Relaxed structures: CdSnO2

Hydrostatic pressure was applied to CdSnO2. The atoms and the lattice relaxed at each pressure.

CdSnO2 (P4mm), at 0.5 GPa, relaxed in PBE+D3(BJ) (GPAW):
{"group": "P4mm", "cell": {"a": 3.925, "c": 4.3}, "sites": [["Cd", "1a", 0, 0, 0.2421], ["O", "2c", 0, 0.5, 0.9954], ["Sn", "1b", 0.5, 0.5, 0.7672]]}

CdSnO2 (P4mm), at 1 GPa, relaxed in PBE+D3(BJ) (GPAW):
{"group": "P4mm", "cell": {"a": 3.917, "c": 4.255}, "sites": [["Cd", "1a", 0, 0, 0.246], ["O", "2c", 0, 0.5, 0.9948], ["Sn", "1b", 0.5, 0.5, 0.7645]]}

CdSnO2 (P4mm), at 2 GPa, relaxed in PBE+D3(BJ) (GPAW):
{"group": "P4mm", "cell": {"a": 3.905, "c": 4.173}, "sites": [["Cd", "1a", 0, 0, 0.2527], ["O", "2c", 0, 0.5, 0.9938], ["Sn", "1b", 0.5, 0.5, 0.7596]]}
